Relaxed structures from a DFT study of interstitial Ag in TiO2 (P42/mnm)

They can include metastable forms and reference structures, such as a clean host or a free molecule. Learned potentials proposed many of the starting structures, and made any amorphous part.

A periodic cell (AgO52Ti26, charge +1), relaxed in r2SCAN:
79
Lattice="9.1927 0 -2.9531 0 4.5963 -8.8593 4.5963 9.1927 0" pbc="T T T"
O 8.323 5.565 -10.371
O 10.025 8.327 -10.38
Ti 11.688 11.497 -10.386
Ti 6.881 6.927 -10.325
O 10.026 12.7 -10.343
O 8.397 10.332 -10.224
Ag 4.264 5.346 -8.852
O 1.389 5.994 -8.872
O 6.252 6.014 -8.869
O 3.138 7.797 -8.863
O 7.765 7.909 -8.853
Ti 4.509 9.142 -8.911
O 5.954 10.524 -8.866
O 10.658 10.57 -8.864
Ti 9.258 11.868 -8.86
O 12.37 12.446 -8.859
O 7.53 12.46 -8.866
Ti 9.185 4.703 -8.834
O 10.447 6.124 -8.805
Ti 9.222 9.007 -8.821
O 8.413 10.32 -7.518
O 5.433 3.505 -7.374
O 0.825 3.707 -7.36
Ti 2.213 6.924 -7.372
Ti 6.887 6.872 -7.371
O 5.426 8.223 -7.393
O 3.73 10.104 -7.387
O 12.894 10.104 -7.406
O 8.305 5.54 -7.329
O 10.054 8.312 -7.324
Ti 6.689 11.475 -7.347
Ti 11.697 11.516 -7.313
O 3.457 5.61 -6.948
O 3.128 3.193 -5.926
O 7.794 3.254 -5.862
Ti 4.593 4.605 -5.942
Ti 9.242 4.617 -5.912
O 6.003 5.957 -5.923
O 10.603 6.007 -5.907
O 3.092 7.91 -5.883
O 7.748 7.891 -5.912
Ti 4.62 9.086 -5.919
Ti 9.231 9.316 -5.883
O 5.968 10.546 -5.899
O 10.649 10.594 -5.883
Ti 2.328 2.337 -4.451
O 0.855 3.732 -4.458
Ti 6.955 6.971 -4.471
O 10.054 8.316 -4.465
O 8.279 10.14 -4.463
O 8.287 0.947 -4.418
Ti 6.844 2.347 -4.368
O 5.422 3.664 -4.409
O 10.039 3.764 -4.389
O 3.693 5.539 -4.408
O 8.305 5.579 -4.444
Ti 2.359 6.914 -4.419
Ti 11.406 6.926 -4.446
O 5.449 8.269 -4.418
Ti 9.148 0.073 -2.954
O 1.255 1.486 -3.005
O 3.068 3.318 -2.994
O 7.752 3.314 -2.953
Ti 4.525 4.596 -2.971
O 5.987 5.947 -2.986
O 10.629 6.001 -2.964
O 3.156 7.838 -2.954
O 7.735 7.799 -2.958
O 12.379 7.842 -2.982
O 6.021 1.375 -2.932
Ti 9.129 4.735 -2.943
Ti 4.566 9.231 -2.948
Ti 9.142 9.194 -2.912
O 3.49 1.048 -1.909
Ti 2.154 2.335 -1.532
O 5.419 3.648 -1.483
O 3.692 5.526 -1.473
Ti 6.677 6.846 -1.532
O 5.434 8.301 -1.507

A periodic cell (AgO52Ti26, charge +3), relaxed in r2SCAN:
79
Lattice="9.1927 0 -2.9531 0 4.5963 -8.8593 4.5963 9.1927 0" pbc="T T T"
Ti 6.892 7.017 -10.385
O 10.151 12.896 -10.393
O 8.237 5.511 -10.28
O 10.117 8.343 -10.331
O 8.278 10.051 -10.349
Ti 11.486 11.388 -10.293
Ag 2.3 4.602 -8.861
Ti 4.995 4.593 -8.872
Ti 9.271 4.593 -8.897
O 10.617 6.003 -8.895
O 6.063 6.052 -8.855
O 1.213 6.182 -8.872
O 3.21 7.805 -8.857
O 7.819 7.827 -8.869
Ti 4.601 9.208 -8.855
O 5.984 10.6 -8.868
O 7.984 12.213 -8.853
O 12.369 12.389 -8.862
Ti 9.224 9.17 -8.816
O 10.571 10.605 -8.832
O 3.662 5.466 -7.513
O 8.299 5.514 -7.385
Ti 6.983 6.939 -7.375
O 5.518 8.318 -7.389
O 10.109 8.297 -7.38
O 8.271 10.048 -7.368
O 3.699 10.078 -7.364
O 12.923 10.09 -7.364
Ti 11.598 11.479 -7.384
O 5.405 12.842 -7.385
O 5.569 3.733 -7.332
Ti 11.491 6.883 -7.339
Ti 2.29 7.066 -7.322
Ti 6.885 11.319 -7.334
Ti 9.119 4.591 -5.953
O 3.165 3.204 -5.948
O 7.807 3.196 -5.894
Ti 4.546 4.561 -5.915
O 5.968 6.038 -5.927
O 10.579 6.001 -5.923
O 3.222 7.803 -5.887
O 7.807 7.803 -5.886
Ti 4.634 9.137 -5.905
Ti 9.256 9.213 -5.853
O 5.996 10.561 -5.87
O 10.575 10.608 -5.926
O 5.459 3.718 -4.454
O 10.119 3.751 -4.452
O 3.69 5.508 -4.454
Ti 6.874 6.891 -4.496
O 12.813 10.074 -4.485
Ti 2.278 2.297 -4.42
Ti 6.781 2.318 -4.436
O 0.89 3.69 -4.428
O 8.277 5.504 -4.431
Ti 11.412 6.873 -4.443
O 5.504 8.295 -4.408
O 10.091 8.293 -4.426
O 8.302 10.114 -4.434
O 6.02 1.424 -2.951
O 3.195 3.241 -2.994
O 7.812 3.2 -2.983
Ti 9.184 4.619 -3.008
Ti 4.553 4.671 -2.951
O 5.97 5.997 -2.974
O 12.325 7.755 -2.956
O 1.43 1.406 -2.918
O 10.572 5.981 -2.945
O 3.224 7.768 -2.937
O 7.772 7.805 -2.915
Ti 4.621 9.201 -2.949
Ti 9.101 9.197 -2.923
Ti 13.393 9.221 -2.941
O 3.788 0.967 -1.475
Ti 2.326 2.479 -1.53
O 5.493 3.731 -1.491
O 3.674 5.489 -1.471
Ti 6.927 6.731 -1.549
O 5.525 8.34 -1.359

A periodic cell (AgO52Ti26, charge +2, atomic moments summing to 0.9 μB), relaxed in r2SCAN:
79
Lattice="9.1927 0 -2.9531 0 4.5963 -8.8593 4.5963 9.1927 0" pbc="T T T"
O 10.021 8.328 -10.379
Ti 11.697 11.483 -10.391
O 8.294 5.552 -10.347
Ti 6.841 6.9 -10.328
O 10.026 12.709 -10.327
O 8.392 10.324 -10.216
Ag 4.042 5.352 -8.871
O 1.426 5.984 -8.863
O 6.047 6.052 -8.864
O 3.165 7.775 -8.861
O 7.76 7.839 -8.858
Ti 4.547 9.142 -8.907
O 5.972 10.54 -8.867
O 10.666 10.551 -8.865
Ti 9.279 11.837 -8.862
O 12.379 12.43 -8.862
O 7.562 12.499 -8.864
Ti 9.193 4.68 -8.834
O 10.487 6.101 -8.825
Ti 9.19 8.983 -8.814
O 8.41 10.308 -7.526
O 5.434 3.517 -7.393
O 0.827 3.707 -7.371
O 8.28 5.528 -7.363
Ti 6.854 6.854 -7.368
O 5.439 8.242 -7.379
O 3.737 10.099 -7.393
O 12.909 10.108 -7.394
Ti 2.197 6.979 -7.349
O 10.046 8.3 -7.331
Ti 6.685 11.484 -7.341
Ti 11.705 11.511 -7.314
O 3.554 5.647 -6.961
O 3.136 3.192 -5.931
O 7.788 3.262 -5.864
Ti 4.625 4.576 -5.926
Ti 9.231 4.632 -5.924
O 6.028 5.938 -5.906
O 10.601 6.004 -5.91
O 3.092 7.916 -5.877
O 7.736 7.887 -5.932
Ti 4.623 9.101 -5.911
Ti 9.232 9.329 -5.899
O 5.97 10.559 -5.898
O 10.649 10.599 -5.886
Ti 6.963 6.991 -4.477
O 10.051 8.308 -4.478
O 8.285 10.13 -4.461
O 8.306 0.963 -4.419
Ti 2.345 2.33 -4.449
Ti 6.864 2.355 -4.367
O 0.855 3.729 -4.45
O 5.423 3.661 -4.398
O 10.028 3.76 -4.389
O 3.696 5.535 -4.418
O 8.31 5.582 -4.443
Ti 2.362 6.906 -4.413
Ti 11.414 6.917 -4.442
O 5.454 8.273 -4.418
O 1.294 1.469 -2.991
O 3.065 3.325 -2.991
Ti 4.524 4.615 -2.966
O 5.985 5.961 -2.985
O 10.622 6.003 -2.961
O 3.164 7.833 -2.951
O 12.373 7.849 -2.983
Ti 9.138 0.086 -2.945
O 6.046 1.352 -2.948
O 7.74 3.312 -2.934
Ti 9.102 4.753 -2.932
O 7.746 7.802 -2.95
Ti 4.569 9.22 -2.942
Ti 9.184 9.163 -2.933
O 3.574 1.079 -1.914
Ti 2.126 2.384 -1.545
O 5.429 3.666 -1.496
O 3.692 5.523 -1.46
Ti 6.673 6.863 -1.544
O 5.432 8.304 -1.491

A periodic cell (AgO52Ti26, charge +2, atomic moments summing to 0.9 μB), relaxed in r2SCAN:
79
Lattice="9.1927 0 -2.9531 0 4.5963 -8.8593 4.5963 9.1927 0" pbc="T T T"
O 8.295 5.474 -10.35
O 8.315 10.072 -10.392
Ti 11.44 11.452 -10.41
O 10.068 12.865 -10.4
Ti 6.896 6.83 -10.301
O 10.085 8.244 -10.328
Ti 4.643 4.544 -8.867
Ti 9.147 4.598 -8.895
O 1.402 5.999 -8.891
O 6.014 5.952 -8.858
O 10.595 5.97 -8.873
O 3.212 7.784 -8.867
O 7.789 7.785 -8.866
Ti 9.187 9.177 -8.885
O 6.012 10.577 -8.876
O 10.593 10.565 -8.891
O 7.795 12.378 -8.886
O 12.374 12.397 -8.891
Ti 4.715 9.137 -8.849
Ti 11.481 11.508 -7.464
O 0.918 3.704 -7.389
O 5.495 3.681 -7.403
O 3.679 5.453 -7.419
O 8.32 5.487 -7.359
Ti 2.34 6.852 -7.387
Ti 6.948 6.89 -7.358
Ti 11.416 6.853 -7.382
O 5.5 8.28 -7.377
O 10.065 8.276 -7.369
O 3.695 10.071 -7.424
O 8.297 10.102 -7.427
O 12.863 10.097 -7.409
Ti 6.852 11.498 -7.418
Ti 9.193 4.428 -5.958
O 5.92 5.989 -5.977
Ti 4.475 9.206 -5.956
Ti 9.199 9.33 -5.966
O 7.828 3.11 -5.941
O 3.192 3.161 -5.916
Ti 4.5 4.553 -5.92
O 10.671 5.94 -5.909
O 3.182 7.773 -5.935
O 7.742 7.796 -5.886
O 5.979 10.57 -5.937
O 10.558 10.643 -5.943
Ti 2.233 2.234 -4.477
Ti 6.88 2.275 -4.451
O 0.887 3.647 -4.471
O 5.528 3.694 -4.463
O 10.119 3.684 -4.45
O 8.076 5.224 -4.451
Ti 6.525 6.86 -4.454
Ti 11.868 6.902 -4.459
O 5.423 8.307 -4.454
O 8.264 10.073 -4.452
O 3.716 5.465 -4.444
Ag 9.191 6.871 -4.441
O 10.307 8.526 -4.445
O 12.856 10.06 -4.433
O 1.391 1.394 -2.96
O 5.956 1.45 -2.952
O 7.826 3.102 -2.954
O 3.207 3.168 -2.982
Ti 4.6 4.48 -2.993
O 10.651 5.952 -3.007
O 3.253 7.777 -3.028
O 7.72 7.827 -2.984
Ti 4.585 9.281 -2.956
Ti 9.175 4.408 -2.937
O 5.941 5.981 -2.924
O 12.463 7.766 -2.921
Ti 9.17 9.316 -2.945
O 3.714 0.917 -1.469
Ti 2.365 2.331 -1.467
O 5.524 3.657 -1.49
O 3.775 5.452 -1.491
Ti 6.957 6.899 -1.52
O 5.477 8.287 -1.5
Ti 0.092 0.012 -0.031

A periodic cell (AgO128Ti64, charge +1), relaxed in r2SCAN:
193
Lattice="-9.1927 -9.1927 0 9.1927 -9.1927 0 0 -9.1927 11.8124" pbc="T T T"
O -1.397 -15.173 0.003
Ti 0.041 -13.827 0.003
O -3.091 -12.442 0.002
O 1.417 -12.407 0.005
Ti -4.481 -11.14 0.006
O -1.351 -10.577 0.004
O 3.208 -10.593 0.004
O -6.205 -10.541 0.003
Ti 0.064 -9.159 0.007
Ti 4.605 -9.187 0.001
Ag -4.895 -8.45 0.01
O -7.803 -7.817 0.002
O -2.909 -7.829 0.004
O 1.437 -7.795 0.003
O 5.991 -7.772 0.003
O -6.004 -6.015 0.005
O 3.196 -5.974 0.003
O -1.385 -5.935 0.003
Ti 4.641 -4.814 0.007
Ti -4.606 -4.633 0.001
Ti -0.023 -4.618 0.005
O -3.186 -3.229 0.003
O 1.388 -3.243 0.002
O -1.395 -1.411 0.003
Ti -0.026 -0.03 0.001
O -5.355 -12.705 1.351
O -0.908 -17.49 1.463
Ti -2.269 -16.11 1.49
Ti 2.242 -16.09 1.499
O -3.696 -14.699 1.513
O 0.889 -14.692 1.49
O -0.843 -12.898 1.492
O 3.716 -12.9 1.471
Ti -7.052 -11.529 1.543
Ti 2.328 -11.505 1.479
Ti 6.883 -11.512 1.48
O -3.721 -10.315 1.489
O -8.329 -10.102 1.51
O 0.925 -10.105 1.484
O 5.503 -10.094 1.467
O -0.809 -8.271 1.501
O 3.708 -8.278 1.477
Ti -2.254 -6.927 1.469
Ti 2.305 -6.888 1.513
O -3.713 -5.555 1.483
O 0.895 -5.518 1.479
O -0.884 -3.687 1.493
Ti -2.062 -11.492 1.557
O -5.707 -8.226 1.922
Ti 4.593 -13.835 2.943
O 6.001 -12.409 2.949
O 7.781 -10.584 2.948
Ti 4.604 -9.189 2.947
O -3.163 -7.863 2.938
O 3.199 -5.93 2.928
Ti -0.02 -18.346 2.997
O -3.182 -16.988 2.953
O 1.277 -16.917 3.019
O -1.381 -15.193 2.96
O 3.138 -15.119 2.997
Ti 0.041 -13.823 3.023
Ti -4.555 -13.696 2.979
O -7.785 -12.439 2.984
O -3.12 -12.417 2.971
O 1.421 -12.408 2.957
O -6.009 -10.638 2.957
O -1.361 -10.564 2.996
O 3.211 -10.596 2.951
Ti -4.593 -9.221 2.96
Ti 0.079 -9.174 2.964
O 1.442 -7.789 2.967
O -1.39 -5.999 2.988
Ti -0.033 -4.647 2.955
O 0.905 -19.277 4.424
Ti -2.295 -16.069 4.439
Ti 2.324 -16.118 4.441
O -3.695 -14.673 4.408
O 5.49 -14.719 4.426
O -5.468 -12.871 4.439
O -0.881 -12.886 4.439
O 3.725 -12.88 4.443
O 8.3 -12.884 4.417
Ti 2.319 -11.521 4.423
Ti 6.91 -11.48 4.394
O 0.927 -10.093 4.438
O 5.502 -10.1 4.414
O -0.878 -8.295 4.431
O 3.715 -8.275 4.412
Ti -2.294 -6.929 4.438
Ti 2.347 -6.851 4.442
O 0.909 -5.502 4.433
O -0.925 -17.499 4.464
O 3.699 -17.499 4.482
O 0.9 -14.683 4.475
Ti -6.868 -11.461 4.461
Ti -2.304 -11.492 4.493
O -3.695 -10.121 4.477
O -1.38 -19.793 5.896
O 3.202 -19.782 5.921
Ti -4.577 -18.388 5.891
Ti 0.019 -18.39 5.928
O -3.199 -16.986 5.903
O 1.411 -16.979 5.933
O 5.995 -16.987 5.917
O -5.979 -15.175 5.909
O -1.408 -15.186 5.919
O 3.212 -15.174 5.911
O 7.784 -15.185 5.899
Ti -9.187 -13.773 5.882
Ti -4.571 -13.792 5.931
Ti -0.003 -13.778 5.936
Ti 4.618 -13.79 5.889
O -7.783 -12.391 5.911
O -3.174 -12.41 5.925
O 1.408 -12.39 5.909
O 6.017 -12.411 5.893
O -1.38 -10.598 5.923
O 3.202 -10.589 5.898
Ti -4.578 -9.197 5.928
Ti 0.022 -9.189 5.891
O 1.411 -7.785 5.883
Ti -2.315 -20.688 7.328
O -3.695 -19.313 7.34
O -5.495 -17.499 7.338
O -8.294 -14.684 7.345
O -0.881 -22.078 7.378
Ti 2.311 -20.701 7.4
O 0.927 -19.287 7.383
O -0.878 -17.488 7.386
O 3.714 -17.469 7.405
Ti -6.872 -16.118 7.376
Ti -2.303 -16.124 7.39
Ti 6.887 -16.062 7.382
Ti 2.338 -16.046 7.372
O -3.702 -14.717 7.395
O 0.906 -14.694 7.385
O 5.496 -14.671 7.411
O -5.466 -12.879 7.376
O -0.895 -12.885 7.402
O 3.724 -12.869 7.379
Ti -2.284 -11.483 7.425
Ti 2.317 -11.455 7.356
O -3.692 -10.101 7.404
O 0.903 -10.082 7.394
O -0.923 -8.301 7.354
Ti 0.036 -23.009 8.795
O -3.121 -21.609 8.847
O -1.363 -19.757 8.822
O -7.91 -16.919 8.803
O -1.39 -15.193 8.832
O -6.057 -15.118 8.821
Ti 4.622 -13.698 8.847
O 1.407 -12.437 8.834
Ti -0.036 -9.157 8.821
O 1.421 -21.6 8.862
O 3.211 -19.79 8.87
Ti -4.606 -18.421 8.863
Ti 0.062 -18.357 8.862
Ti 4.601 -18.382 8.87
O -3.161 -17.055 8.878
O 1.44 -16.981 8.851
O 6.01 -16.986 8.865
O 7.81 -15.191 8.86
O 3.198 -15.121 8.89
Ti -4.615 -13.823 8.871
Ti -0.035 -13.84 8.864
O -3.193 -12.408 8.87
O -1.411 -10.583 8.869
O 3.183 -10.633 8.86
O -5.694 -17.411 9.904
O 0.889 -23.882 10.329
O -0.844 -22.089 10.328
Ti -2.068 -20.687 10.259
Ti 2.316 -20.69 10.346
O -3.724 -19.507 10.333
O 0.924 -19.297 10.334
O 5.503 -19.286 10.35
O -0.812 -17.463 10.319
O 3.706 -17.47 10.34
Ti -6.962 -16.095 10.311
Ti 2.297 -16.081 10.304
Ti 6.921 -16.104 10.332
O -3.715 -14.748 10.337
O 0.894 -14.71 10.339
O 5.497 -14.696 10.307
O -0.885 -12.88 10.325
Ti -2.314 -11.519 10.345
Ti 2.136 -11.533 10.279
O 0.863 -10.101 10.307
O 3.714 -22.094 10.35
O 8.284 -17.488 10.355
Ti -2.27 -16.113 10.35
O 3.835 -12.706 10.461

A periodic cell (AgO128Ti64, charge +3), relaxed in r2SCAN:
193
Lattice="-9.1927 -9.1927 0 9.1927 -9.1927 0 0 -9.1927 11.8124" pbc="T T T"
Ti 4.599 -9.202 0.007
Ti 8.82 -9.162 0.016
O 6.012 -7.805 0.001
O -5.986 -5.99 0
Ti 4.606 -4.608 0.005
O -5.52 -8.322 1.357
O -0.957 -17.49 1.541
Ti -2.324 -16.038 1.478
Ti 2.3 -15.909 1.543
O -3.692 -14.68 1.469
O 0.917 -14.639 1.49
O -5.515 -12.935 1.488
O -0.898 -12.893 1.466
O 3.695 -12.897 1.477
Ti -6.931 -11.672 1.546
Ti -2.241 -11.516 1.478
Ti 2.302 -11.483 1.47
Ti 6.868 -11.542 1.527
O -8.377 -10.142 1.468
O -3.634 -10.073 1.521
O 0.901 -10.09 1.466
O 5.491 -10.104 1.48
O -0.894 -8.284 1.48
O 3.701 -8.294 1.468
Ti -2.251 -6.861 1.513
Ti 2.303 -6.894 1.468
O -3.685 -5.494 1.472
O 0.904 -5.494 1.477
O -0.903 -3.698 1.482
O 1.421 -16.989 2.914
O -1.395 -15.173 2.946
Ti 4.618 -13.775 2.945
O -3.194 -12.396 2.943
O -6.023 -10.593 2.911
O 3.198 -10.59 2.949
Ti 0.012 -9.193 2.935
Ti 4.608 -9.183 2.943
O -3.233 -7.778 2.93
O 1.404 -7.794 2.947
Ti 0.068 -18.415 2.963
O -3.208 -16.969 2.957
O 3.216 -15.181 2.978
Ti -4.571 -13.805 3.003
Ti -0.014 -13.761 3.002
O -7.794 -12.428 2.995
O 1.388 -12.38 2.952
O 5.989 -12.398 2.971
O -1.381 -10.605 2.955
O 7.789 -10.607 2.954
Ti -4.642 -9.214 2.98
O -1.396 -6.003 2.973
O 3.211 -6 2.951
Ti -0.012 -4.638 2.959
O 0.912 -19.29 4.437
O -0.891 -17.488 4.429
O 3.688 -17.492 4.427
Ti -2.256 -16.107 4.413
O -3.687 -14.687 4.44
O 0.899 -14.689 4.421
O 5.497 -14.693 4.429
O -5.482 -12.881 4.424
O -0.901 -12.883 4.441
O 3.696 -12.888 4.421
O 8.292 -12.896 4.427
Ti -2.319 -11.496 4.415
Ti 2.295 -11.493 4.403
O -3.716 -10.095 4.404
O 0.906 -10.085 4.432
O 5.503 -10.091 4.425
O -0.908 -8.299 4.421
O 3.695 -8.296 4.429
Ti -2.34 -6.936 4.446
Ti 2.323 -6.896 4.403
O 0.898 -5.507 4.428
Ti 2.279 -16.111 4.475
Ti -6.868 -11.479 4.48
Ti 6.926 -11.47 4.455
O -1.395 -19.783 5.912
Ti -0.015 -18.379 5.921
Ti 4.6 -18.388 5.935
O -3.197 -16.987 5.894
O 1.395 -16.989 5.909
O -5.997 -15.185 5.904
O -1.391 -15.188 5.903
O 3.195 -15.192 5.899
Ti -4.587 -13.786 5.924
Ti 0.001 -13.804 5.93
Ti 4.598 -13.776 5.875
O -7.787 -12.393 5.902
O -3.189 -12.378 5.908
O 1.406 -12.386 5.907
O 5.993 -12.39 5.904
O -5.985 -10.593 5.91
O -1.398 -10.573 5.892
O 3.207 -10.589 5.898
Ti 0 -9.189 5.871
Ti 4.616 -9.199 5.884
O -3.193 -7.813 5.914
O 1.393 -7.792 5.895
O -1.402 -6.007 5.898
Ti -0.008 -4.603 5.883
Ti -6.92 -16.103 7.329
Ti 2.321 -11.47 7.329
O -0.903 -22.083 7.367
Ti -2.333 -20.665 7.393
Ti 2.28 -20.68 7.404
O -3.699 -19.282 7.378
O 0.906 -19.281 7.378
O -5.503 -17.481 7.369
O -0.901 -17.487 7.381
O 3.695 -17.492 7.375
Ti -2.327 -16.109 7.353
Ti 2.306 -16.083 7.402
Ti 6.923 -16.082 7.389
O -8.302 -14.698 7.382
O -3.691 -14.682 7.38
O 0.906 -14.69 7.385
O 5.503 -14.696 7.366
O -5.489 -12.877 7.378
O -0.896 -12.885 7.378
O 3.702 -12.889 7.385
Ti -2.256 -11.453 7.355
O -3.683 -10.087 7.385
O 0.914 -10.086 7.379
O -0.875 -8.29 7.403
Ti -0.018 -22.965 8.805
O -1.383 -19.801 8.85
Ti -4.661 -18.361 8.841
O -1.388 -15.179 8.836
O -5.991 -15.149 8.811
Ti 4.616 -13.818 8.804
Ti -4.58 -13.747 8.847
O -3.195 -12.382 8.834
O 1.385 -12.397 8.828
Ti 0.046 -9.182 8.826
O -3.195 -21.598 8.86
O 1.391 -21.578 8.855
O 3.197 -19.783 8.86
Ti -0.007 -18.394 8.863
Ti 4.59 -18.384 8.871
O -7.761 -16.985 8.895
O -3.187 -16.97 8.853
O 1.403 -16.987 8.857
O 5.983 -16.973 8.851
O 3.213 -15.198 8.855
O 7.796 -15.181 8.863
Ti -0.017 -13.802 8.861
O -1.358 -10.607 8.876
O 3.18 -10.588 8.892
O 0.925 -23.835 10.318
O -0.899 -22.09 10.337
O 3.697 -22.083 10.329
Ti -2.268 -20.733 10.326
Ti 2.297 -20.684 10.339
O -3.633 -19.28 10.266
O 0.9 -19.284 10.338
O 5.495 -19.294 10.326
O -0.89 -17.474 10.327
O 3.701 -17.487 10.34
O 8.236 -17.504 10.284
O -5.407 -17.435 10.338
Ti 2.298 -16.095 10.336
Ti 6.842 -16.064 10.325
Ti -2.269 -16.036 10.278
Ti -6.851 -15.91 10.258
O -3.688 -14.687 10.324
O 0.906 -14.68 10.33
O 5.5 -14.686 10.34
O -0.906 -12.89 10.334
O 3.685 -12.939 10.317
Ti 2.303 -11.67 10.263
Ti -2.34 -11.524 10.295
O 0.928 -10.062 10.449
O 1.212 -25.997 11.809
O -1.377 -24.391 11.81
Ti -0.003 -22.973 11.8
O -3.213 -21.573 11.808
O 1.394 -21.579 11.81
O -5.804 -19.965 11.81
O -1.41 -19.773 11.805
O 3.202 -19.788 11.809
O 7.711 -19.795 11.811
Ag -6.893 -18.385 11.809
Ti -4.219 -18.414 11.79
Ti 0.001 -18.375 11.799
O -3.109 -16.975 11.808
O 1.399 -16.982 11.81
O -1.388 -15.17 11.811
O 3.207 -15.191 11.809
Ti -4.571 -13.776 11.808
Ti -0.022 -13.803 11.81
O -3.203 -12.407 11.808
O 1.395 -12.395 11.807

A periodic cell (AgO128Ti64, charge +2, atomic moments summing to 0.9 μB), relaxed in r2SCAN:
193
Lattice="-9.1927 -9.1927 0 9.1927 -9.1927 0 0 -9.1927 11.8124" pbc="T T T"
O -1.399 -15.161 0.003
Ti 0.012 -13.795 0.002
O -3.085 -12.456 0.001
O 1.406 -12.398 0.004
Ti -4.477 -11.177 0.004
O -1.353 -10.589 0.002
O 3.202 -10.586 0.003
O -6.19 -10.506 0.002
Ti 0.059 -9.166 0.006
Ti 4.602 -9.181 0
Ag -5.124 -8.466 0.003
O -7.743 -7.835 0.001
O -3.122 -7.776 0.004
O 1.427 -7.794 0.001
O 5.997 -7.772 0.003
O -5.976 -6.039 0.004
O -1.394 -5.99 0.002
O 3.19 -5.974 0.001
Ti 4.643 -4.83 0.007
Ti -4.585 -4.62 0.001
Ti -0.038 -4.642 0.003
O -3.183 -3.221 0.002
O 1.393 -3.241 0.001
O -1.39 -1.4 0.001
Ti -0.009 -0.016 0.001
O -5.352 -12.702 1.343
O -0.887 -17.476 1.459
Ti -2.262 -16.109 1.489
Ti 2.233 -16.028 1.526
O -3.697 -14.702 1.516
O 0.89 -14.686 1.478
O -0.844 -12.893 1.499
O 3.709 -12.897 1.462
Ti -7.062 -11.538 1.548
Ti 2.324 -11.5 1.477
Ti 6.891 -11.497 1.475
O -3.729 -10.307 1.47
O -8.325 -10.105 1.507
O 0.916 -10.098 1.489
O 5.503 -10.09 1.464
O -0.857 -8.286 1.479
O 3.707 -8.273 1.476
Ti -2.298 -6.948 1.473
Ti 2.299 -6.889 1.509
O -3.711 -5.535 1.496
O 0.888 -5.518 1.475
O -0.892 -3.693 1.482
Ti -2.063 -11.486 1.56
O -5.6 -8.178 1.917
Ti 4.599 -13.804 2.946
O 6 -12.395 2.946
O 3.21 -10.593 2.949
O 7.789 -10.578 2.945
Ti 4.607 -9.188 2.94
O 3.193 -5.928 2.924
Ti -0.051 -4.65 2.946
Ti -0.015 -18.353 2.997
O -3.175 -16.989 2.95
O 1.324 -16.933 2.998
O -1.378 -15.187 2.957
O 3.133 -15.106 3.002
Ti 0.04 -13.818 3.038
Ti -4.554 -13.694 2.979
O -7.789 -12.437 2.983
O -3.123 -12.409 2.97
O 1.421 -12.408 2.957
O -6.007 -10.631 2.952
O -1.371 -10.558 2.999
Ti -4.561 -9.258 2.98
Ti 0.065 -9.164 2.962
O -3.143 -7.883 2.955
O 1.43 -7.784 2.96
O -1.41 -5.999 2.968
O 0.909 -19.274 4.422
Ti -2.293 -16.066 4.435
O -3.694 -14.669 4.404
O 5.486 -14.713 4.422
O -5.467 -12.867 4.438
O -0.877 -12.884 4.439
O 3.725 -12.872 4.448
O 8.298 -12.885 4.413
Ti 2.315 -11.513 4.42
Ti 6.913 -11.476 4.396
O 0.919 -10.09 4.428
O 5.503 -10.097 4.411
O -0.873 -8.284 4.435
O 3.715 -8.272 4.406
Ti -2.292 -6.919 4.442
Ti 2.345 -6.847 4.431
O 0.901 -5.505 4.424
O -0.909 -17.488 4.455
O 3.706 -17.504 4.471
Ti 2.336 -16.127 4.452
O 0.898 -14.69 4.475
Ti -6.862 -11.457 4.464
Ti -2.295 -11.498 4.497
O -3.692 -10.125 4.492
O -1.378 -19.789 5.893
O 3.198 -19.775 5.923
Ti 0.022 -18.387 5.929
Ti 4.61 -18.379 5.942
O -3.197 -16.983 5.898
O 1.418 -16.979 5.932
O 5.995 -16.983 5.919
O -5.978 -15.175 5.902
O -1.408 -15.181 5.917
O 3.213 -15.175 5.914
O 7.784 -15.18 5.9
Ti -4.569 -13.791 5.931
Ti 0.006 -13.781 5.944
Ti 4.62 -13.79 5.89
O -7.782 -12.389 5.908
O -3.169 -12.41 5.928
O 1.407 -12.388 5.91
O 6.022 -12.41 5.888
O -1.378 -10.595 5.925
O 3.198 -10.581 5.895
Ti 0.024 -9.185 5.889
Ti 4.615 -9.186 5.876
O 1.418 -7.787 5.881
Ti 0.016 -4.586 5.871
Ti -2.306 -20.698 7.322
O -3.691 -19.318 7.325
O -5.487 -17.505 7.345
O -8.295 -14.691 7.343
O -0.877 -22.077 7.375
Ti 2.307 -20.696 7.402
O 0.919 -19.284 7.39
O -0.873 -17.478 7.38
O 3.712 -17.466 7.41
Ti -6.857 -16.128 7.362
Ti -2.302 -16.112 7.385
Ti 6.888 -16.058 7.385
Ti 2.338 -16.042 7.38
O -3.706 -14.715 7.396
O 0.9 -14.697 7.391
O 5.497 -14.667 7.413
O -5.467 -12.872 7.37
O -0.897 -12.885 7.404
O 3.724 -12.865 7.379
Ti -2.284 -11.48 7.421
Ti 2.32 -11.45 7.351
O -3.691 -10.097 7.405
O 0.907 -10.078 7.395
O -0.91 -8.292 7.36
Ti 0.035 -23.007 8.777
O -3.124 -21.602 8.846
O -1.372 -19.751 8.817
Ti -4.575 -18.459 8.84
O -7.869 -16.933 8.819
O -1.409 -15.192 8.849
O -6.062 -15.107 8.814
Ti 4.618 -13.696 8.848
O 1.404 -12.436 8.834
Ti -0.035 -9.162 8.82
O 1.421 -21.601 8.861
O 3.21 -19.788 8.871
Ti 4.603 -18.383 8.876
Ti 0.049 -18.347 8.862
O -3.141 -17.074 8.862
O 1.428 -16.976 8.856
O 6.017 -16.988 8.867
O 7.812 -15.186 8.862
O 3.193 -15.119 8.891
Ti -4.612 -13.799 8.87
Ti -0.053 -13.842 8.87
O -3.194 -12.396 8.871
O -1.405 -10.578 8.871
O 3.186 -10.628 8.864
O -5.595 -17.365 9.9
O 0.89 -23.877 10.338
O -0.844 -22.084 10.319
Ti -2.07 -20.682 10.252
Ti 2.311 -20.686 10.345
O -3.731 -19.499 10.348
O 0.915 -19.291 10.327
O -0.858 -17.479 10.339
O 3.706 -17.466 10.34
Ti -2.31 -16.135 10.347
Ti 2.291 -16.083 10.307
Ti 6.924 -16.102 10.332
Ti -6.977 -16.04 10.283
O -3.713 -14.728 10.323
O 0.887 -14.71 10.34
O 5.495 -14.699 10.303
O -0.893 -12.886 10.334
Ti -2.306 -11.505 10.347
Ti 2.125 -11.541 10.273
O 0.867 -10.103 10.308
O 3.707 -22.092 10.357
O 5.503 -19.283 10.351
O 8.305 -17.474 10.358
O 3.838 -12.702 10.465
